Computed properties of Be3CoO4 (I-42m)

This crystal was modelled from Be3ZnO4 (I-42m) by replacing Zn by Mg, then replacing Mg by Co.

Method
Our DFT code relaxed the cell in r2SCAN, with our DFT code's soft PAW datasets, plane waves to 500 eV, Gaussian smearing of 0.02 eV. That geometry also served for the hybrid HSE06 (our DFT code). A copy was also relaxed with PBE (our DFT code) and PBEsol+U (VASP; U = 5 eV on Co d).

Computing times, on virtual CPUs of a shared Intel Xeon (Granite Rapids) server
Method | k-points | One run
r2SCAN (our DFT code) | 9×9×9 | 3.5 min on 1 CPU
r2SCAN (VASP) | 9×9×9 | not given
PBE (our DFT code) | 9×9×9 | 45 s on 1 CPU
PBEsol+U (VASP) | 9×9×9 | not given
r2SCAN+rVV10 (our DFT code) | 9×9×9 | 1.8 min on 2 CPUs
HSE06 (our DFT code) | 5×5×5 | 2.2 min on 2 CPUs
One run is the wall time to compute the 8-atom cell from scratch, at fixed geometry with those k-points, plus any analysis of its bands, orbitals and charges, which differs between methods.

Bulk Be3CoO4 was computed with parallel spins. At its relaxed geometry under PBE, the lower of two antiparallel starts ends within 15 meV per magnetic atom, so the true order is left open.

Structure
The crystal is tetragonal (I-42m). Its primitive cell in fractional coordinates:
a, b, c = 4.843, 4.843, 4.843 Å; α, β, γ = 130.86°, 130.86°, 72.03°
Be 0 0 0
Be 0.25 0.75 0.5
Be 0.75 0.25 0.5
O 0.6425 0.0832 0
O 0.0832 0.6425 0
O 0.3575 0.3575 0.4407
O 0.9168 0.9168 0.5593
Co 0.5 0.5 0

Be has 4 O at 1.65 to 1.68 Å; Co has 4 O at 1.92 Å.

Stability
At 0 K, PBE finds no imaginary vibration at the zone centre.

Properties
Property | Method and value
Band gap (eV) | r2SCAN gives 1.73, HSE06 gives 4.20, PBE gives 0.76, PBEsol+U gives 3.29
Formation energy (eV/atom) | r2SCAN gives −2.407, PBE gives −2.105
Spin moment per atom (μB) | r2SCAN gives 0.38, HSE06 gives 0.38, PBE gives 0.38, PBEsol+U gives 0.38
Volume per atom (Å³) | r2SCAN gives 7.94, PBE gives 8.12, PBEsol+U gives 7.95
Bulk modulus (GPa) | PBE gives 186
Harmonic-mean electron mass (m_e) | r2SCAN gives 1.075, PBE gives 1.149

In r2SCAN the valence edge is mainly Co d; the conduction edge is mainly Co d.